Tetragonal LiLaMo2O8 from first principles

This crystal was built from LiLaW2O8 (I-4) by replacing W by Mo.

The geometry is from PBEsol (VASP, 520 eV cutoff) under symmetry constraints. Single-point runs followed with the hybrid HSE06@PBE (GPAW) and mBJ (VASP). Values from the machine-learned potential SevenNet-0 follow a separate relaxation.

Computing times, on virtual CPUs of a shared server
Method | k-points | One run
PBEsol (VASP) | 6×6×6 | not given
mBJ (VASP) | 6×6×6 | not given
HSE06@PBE (GPAW) | 4×4×4 | 6.1 min on 8 CPUs
SevenNet-0 | n/a | under 1 s on 1 CPU
One run is the wall time to compute the 12-atom cell from scratch, at fixed geometry with those k-points, plus any analysis of its bands, orbitals and charges, which differs between methods.

A machine-learned potential finds that this structure, once disturbed, distorts and gains at least 7 meV per atom.

{"space_group": "I-4 (No. 82)", "abc_angstrom": [5.273, 5.273, 11.308], "angles": [90, 90, 90], "sites": [["Li", "2d", 0.5, 0, 0.25], ["O", "8g", 0.2359, 0.3479, 0.337], ["O", "8g", 0.3532, 0.2574, 0.0858], ["La", "2a", 0, 0, 0], ["Mo", "2c", 0, 0.5, 0.25], ["Mo", "2b", 0, 0, 0.5]]}

Li has 8 O at 2.43 to 2.50 Å; La has 8 O at 2.45 to 2.50 Å; Mo has 4 O at 1.78 Å.

Property | Method and value
Band gap (eV) | PBEsol gives 3.47, HSE06@PBE gives 5.29, mBJ gives 4.12
Formation energy (eV/atom) | PBEsol gives −2.492
Volume per atom (Å³) | PBEsol gives 13.10, SevenNet-0 gives 13.96
Harmonic-mean electron mass (m_e) | mBJ gives 2.598
Highest TO phonon at Γ (cm⁻¹) | SevenNet-0 gives 841

In PBEsol the gap is nearly direct; the valence edge is mainly O p; the conduction edge is mainly Mo d.

A sample of this composition has been made, with a cell that fits I41/a (Wang et al., 2018).

At 0 K, local-orbital PBE in the program SIESTA finds it unstable, with imaginary vibration at the zone centre (down to 147i cm⁻¹).